Relaxed structures: YAlTaNbO8

A uniaxial stress strained YAlTaNbO8 along [010]. Positive strain is tensile. Indices refer to the conventional cell of the ordered crystal (P2). The atoms and the rest of the lattice relaxed, so that the only stress is the imposed one.

YAlTaNbO8 (P2), -1% uniaxial strain along [010], relaxed in PBE (VASP):
{"group": "P2", "cell": {"a": 4.846, "b": 5.673, "c": 5.112, "beta": 91.21}, "sites": [["Al", "1c", 0.5, 0.6764, 0], ["Nb", "1a", 0, 0.1808, 0], ["O", "2e", 0.1892, 0.099, 0.6847], ["O", "2e", 0.245, 0.881, 0.1836], ["O", "2e", 0.2641, 0.3984, 0.1329], ["O", "2e", 0.2719, 0.6296, 0.6849], ["Ta", "1b", 0, 0.813, 0.5], ["Y", "1d", 0.5, 0.3139, 0.5]]}

YAlTaNbO8 (P2), +1% uniaxial strain along [010], relaxed in PBE (VASP):
{"group": "P2", "cell": {"a": 4.806, "b": 5.788, "c": 5.097, "beta": 90.99}, "sites": [["Al", "1c", 0.5, 0.6791, 0], ["Nb", "1a", 0, 0.1782, 0], ["O", "2e", 0.1923, 0.0981, 0.6828], ["O", "2e", 0.2438, 0.8782, 0.1815], ["O", "2e", 0.2622, 0.3944, 0.1315], ["O", "2e", 0.2719, 0.6324, 0.6849], ["Ta", "1b", 0, 0.8157, 0.5], ["Y", "1d", 0.5, 0.3207, 0.5]]}

YAlTaNbO8 (P2), +2% uniaxial strain along [010], relaxed in PBE (VASP):
{"group": "P2", "cell": {"a": 4.788, "b": 5.845, "c": 5.088, "beta": 90.89}, "sites": [["Al", "1c", 0.5, 0.6813, 0], ["Nb", "1a", 0, 0.1772, 0], ["O", "2e", 0.1939, 0.0976, 0.6819], ["O", "2e", 0.2434, 0.8769, 0.1806], ["O", "2e", 0.2611, 0.3924, 0.1312], ["O", "2e", 0.2719, 0.6336, 0.6851], ["Ta", "1b", 0, 0.8168, 0.5], ["Y", "1d", 0.5, 0.3237, 0.5]]}

YAlTaNbO8 (P2), +2% uniaxial strain along [010], other dimensions held, relaxed in PBE (VASP):
{"group": "P2", "cell": {"a": 4.825, "b": 5.845, "c": 5.106, "beta": 91.1}, "sites": [["Al", "1c", 0.5, 0.6826, 0], ["Nb", "1a", 0, 0.1776, 0], ["O", "2e", 0.1924, 0.0984, 0.6824], ["O", "2e", 0.2424, 0.8761, 0.1815], ["O", "2e", 0.2614, 0.3911, 0.1312], ["O", "2e", 0.2721, 0.6342, 0.6847], ["Ta", "1b", 0, 0.8172, 0.5], ["Y", "1d", 0.5, 0.3229, 0.5]]}
